Relaxed structures: In2Ga2AlP5

In In2Ga2AlP5, one In atom in 6 (site 1 of 2) was replaced by Mg or Sn. All runs used one cell of 30 atoms, in which the atoms and the lattice relaxed.

Mg substituting for In (site 1 of 2) in In2Ga2AlP5 (Cm), 1 in 6, relaxed in r2SCAN:
30
Lattice="-6.6003 5.9126 -0.0225 6.6003 5.9126 0.0225 4.7712 0 -8.5415" pbc="T T T"
In 4.798 3.977 -8.51
In -1.803 5.877 -8.533
P 5.475 1.971 -7.103
P 5.488 5.961 -7.106
P 5.488 9.806 -7.106
Ga 1.214 7.883 -6.766
Ga 1.197 3.948 -6.737
Ga 7.798 5.906 -6.715
P 1.84 1.971 -5.536
P 1.851 5.914 -5.55
P 1.851 9.853 -5.55
Ga 4.186 1.971 -5.119
Ga 4.206 5.91 -5.139
Ga 4.206 9.857 -5.139
P -1.776 5.913 -3.956
P 4.824 3.941 -3.933
P 4.827 7.883 -3.937
Al 0.561 1.971 -3.515
Al 0.572 5.935 -3.532
Al 0.572 9.832 -3.532
P 1.067 3.953 -2.305
P 7.667 5.901 -2.282
P 1.055 7.883 -2.308
In 3.542 3.918 -1.72
In -3.059 5.936 -1.743
In 3.515 7.883 -1.749
P -2.481 3.938 -0.292
P 4.119 5.916 -0.269
P -2.448 7.883 -0.283
Mg 0.026 7.883 -0.022

Mg substituting for In (site 1 of 2) in In2Ga2AlP5 (Cm), 1 in 6, relaxed in PBEsol:
30
Lattice="-6.5758 5.8988 -0.0252 6.5758 5.8988 0.0252 4.7499 0 -8.5074" pbc="T T T"
In 4.778 3.969 -8.471
In -1.798 5.862 -8.496
P 5.449 1.966 -7.078
P 5.464 5.949 -7.079
P 5.464 9.781 -7.079
Ga 1.191 3.94 -6.71
Ga 7.767 5.892 -6.685
Ga 1.204 7.865 -6.738
P 1.831 1.966 -5.52
P 1.844 5.901 -5.534
P 1.844 9.829 -5.534
Ga 4.167 1.966 -5.095
Ga 4.188 5.896 -5.115
Ga 4.188 9.835 -5.115
P 4.799 3.932 -3.915
P -1.776 5.899 -3.94
P 4.804 7.865 -3.92
Al 0.559 1.966 -3.499
Al 0.568 5.919 -3.521
Al 0.568 9.811 -3.521
P 1.062 3.945 -2.29
P 7.637 5.886 -2.265
P 1.054 7.865 -2.301
In 3.526 3.91 -1.71
In -3.049 5.921 -1.735
In 3.505 7.865 -1.739
P -2.47 3.929 -0.296
P 4.105 5.903 -0.271
P -2.44 7.865 -0.287
Mg 0.029 7.865 -0.023

Sn substituting for In (site 1 of 2) in In2Ga2AlP5 (Cm), 1 in 6, relaxed in r2SCAN:
30
Lattice="-6.5575 5.971 0.0028 6.5575 5.971 -0.0028 4.7727 0 -8.6162" pbc="T T T"
In 4.793 3.965 -8.603
In -1.764 5.986 -8.6
Sn 4.883 7.961 -8.596
P 5.477 1.99 -7.177
P 5.443 5.94 -7.141
P 5.443 9.982 -7.141
Ga 1.241 3.969 -6.795
Ga 7.798 5.982 -6.798
Ga 1.251 7.961 -6.758
P 1.838 1.99 -5.586
P 1.832 5.954 -5.589
P 1.832 9.968 -5.589
Ga 4.193 1.99 -5.176
Ga 4.168 5.964 -5.149
Ga 4.168 9.959 -5.149
P 4.794 3.975 -3.98
P -1.764 5.976 -3.977
P 4.805 7.961 -4.002
Al 0.57 5.949 -3.575
Al 0.57 9.973 -3.575
Al 0.579 1.99 -3.548
P 1.079 7.961 -2.433
P 1.073 3.976 -2.321
P 7.631 5.976 -2.323
In 3.545 7.961 -1.784
In 3.558 3.972 -1.746
In -2.999 5.98 -1.743
P -2.493 3.969 -0.298
P 4.064 5.982 -0.3
P -2.439 7.961 -0.252

Sn substituting for In (site 1 of 2) in In2Ga2AlP5 (Cm), 1 in 6, relaxed in PBEsol:
30
Lattice="-6.5355 5.9516 0.0008 6.5355 5.9516 -0.0008 4.7542 0 -8.5759" pbc="T T T"
In 4.778 3.951 -8.566
In -1.757 5.969 -8.565
Sn 4.841 7.935 -8.556
P 5.457 1.984 -7.144
P 5.426 5.925 -7.118
P 5.426 9.945 -7.118
Ga 1.238 3.954 -6.763
Ga 7.773 5.965 -6.764
Ga 1.244 7.935 -6.722
P 1.833 1.984 -5.563
P 1.823 5.936 -5.563
P 1.823 9.935 -5.563
Ga 4.178 1.984 -5.152
Ga 4.151 5.949 -5.127
Ga 4.151 9.922 -5.127
P 4.776 3.964 -3.967
P -1.76 5.955 -3.966
P 4.783 7.935 -3.981
Al 0.577 1.984 -3.533
Al 0.566 5.927 -3.55
Al 0.566 9.944 -3.55
P 1.073 7.935 -2.388
P 1.073 3.96 -2.305
P 7.608 5.959 -2.306
In 3.539 7.935 -1.768
In 3.549 3.963 -1.744
In -2.987 5.956 -1.743
P -2.479 3.96 -0.298
P 4.056 5.959 -0.299
P -2.447 7.935 -0.259
